Relaxed structures: Zn2SSe

In strained Zn2SSe, one S atom in 9 was replaced by Cl, As or Br. All runs used one cell of 36 atoms, in which the atoms and the lattice normal to the strained plane relaxed.

Cl substituting for S in Zn2SSe (P3m1), under +1% of biaxial strain in the (0001) plane, 1 in 9, relaxed in PBE:
{"group": "R3m", "cell": {"a": 11.955, "c": 19.431}, "sites": [["Cl", "3a", 0, 0, 0.6533], ["S", "3a", 0, 0, 0.3192], ["S", "3a", 0, 0, 0.9843], ["S", "18c", 0.0025, 0.335, 0.9855], ["Se", "9b", 0.1082, 0.5541, 0.4864], ["Se", "9b", 0.1108, 0.2215, 0.1526], ["Se", "9b", 0.1109, 0.5555, 0.1526], ["Zn", "3a", 0, 0, 0.1062], ["Zn", "3a", 0, 0, 0.441], ["Zn", "3a", 0, 0, 0.7864], ["Zn", "9b", 0.0893, 0.5446, 0.2791], ["Zn", "9b", 0.1102, 0.2204, 0.2809], ["Zn", "9b", 0.1107, 0.5554, 0.6159], ["Zn", "18c", 0.0011, 0.3334, 0.1073]]}

As substituting for S in Zn2SSe (P3m1), under +1% of biaxial strain in the (0001) plane, 1 in 9, spin-polarized, relaxed in PBE:
{"group": "R3m", "cell": {"a": 11.955, "c": 19.423}, "sites": [["As", "3a", 0, 0, 0.6519], ["S", "3a", 0, 0, 0.3189], ["S", "3a", 0, 0, 0.9858], ["S", "18c", 0.0003, 0.3351, 0.6521], ["Se", "9b", 0.1092, 0.5546, 0.1517], ["Se", "9b", 0.11, 0.555, 0.488], ["Se", "9b", 0.111, 0.5555, 0.82], ["Zn", "3a", 0, 0, 0.1076], ["Zn", "3a", 0, 0, 0.441], ["Zn", "3a", 0, 0, 0.7756], ["Zn", "9b", 0.1095, 0.5548, 0.281], ["Zn", "9b", 0.1103, 0.5552, 0.616], ["Zn", "9b", 0.111, 0.5555, 0.9488], ["Zn", "18c", 0.0009, 0.3334, 0.7734]]}

Br substituting for S in Zn2SSe (P3m1), under +1% of biaxial strain in the (0001) plane, 1 in 9, relaxed in PBE:
{"group": "R3m", "cell": {"a": 11.955, "c": 19.503}, "sites": [["Br", "3a", 0, 0, 0.6525], ["S", "3a", 0, 0, 0.3195], ["S", "3a", 0, 0, 0.9845], ["S", "18c", 0.0033, 0.335, 0.9856], ["Se", "9b", 0.1069, 0.5534, 0.4873], ["Se", "9b", 0.1101, 0.5551, 0.1519], ["Se", "9b", 0.1107, 0.2215, 0.1527], ["Zn", "3a", 0, 0, 0.1063], ["Zn", "3a", 0, 0, 0.441], ["Zn", "3a", 0, 0, 0.7907], ["Zn", "9b", 0.0825, 0.5413, 0.2774], ["Zn", "9b", 0.1098, 0.2196, 0.2809], ["Zn", "9b", 0.1105, 0.5553, 0.6163], ["Zn", "18c", 0.0005, 0.3348, 0.7737]]}
